Computed properties of Hf4Si3Ge (Cmmm)

Hf4Si3Ge was derived from Ti4Si3Ge (Cmmm; itself made from TiSi by substitution) by replacing Ti by Hf.

LDA: plane-wave DFT (VASP), gave the structure
PET-OMAD-S: machine-learned potential, relaxed for itself

Computing times, on virtual CPUs of a shared server
Method | k-points | One run
LDA (VASP) | 7×7×10 | 4.4 min on 2 CPUs
LAK (VASP) | 7×7×10 | 13 min on 4 CPUs
PET-OMAD-S | n/a | under 1 s on 1 CPU
One run is the wall time to compute the 8-atom cell from scratch, at fixed geometry with those k-points, plus any analysis of its bands, orbitals and charges, which differs between methods.

A machine-learned potential finds that this structure, once disturbed, distorts and gains at least 303 meV per atom. The density of states is a broadened average over interpolated bands, and can be 20% or more from the value at the Fermi level itself.

The crystal is orthorhombic (Cmmm). Its primitive cell in POSCAR format:
Hf4Si3Ge
1.0
-4.6486 0 3.8458
4.6486 0 3.8458
0 3.7837 0
Si Hf Ge
3 4 1
Direct
0.5 0 0.5
0 0 0.5
0 0.5 0.5
0.7499 0.2501 0
0.7541 0.7541 0
0.2459 0.2459 0
0.2501 0.7499 0
0.5 0.5 0.5

Property | Method and value
Formation energy (eV/atom) | LDA gives −0.545, PET-OMAD-S gives −0.530
Volume per atom (Å³) | LDA gives 16.91, PET-OMAD-S gives 17.47
Bulk modulus (GPa) | PET-OMAD-S gives 125
Density of states at E_F (states/eV per atom) | LDA gives 0.42

It has no band gap in LDA, and the states at the Fermi level are mainly Hf d.

At 0 K, PET-OMAD-S finds it unstable, with imaginary vibration in a supercell of 64 atoms (down to 46i cm⁻¹).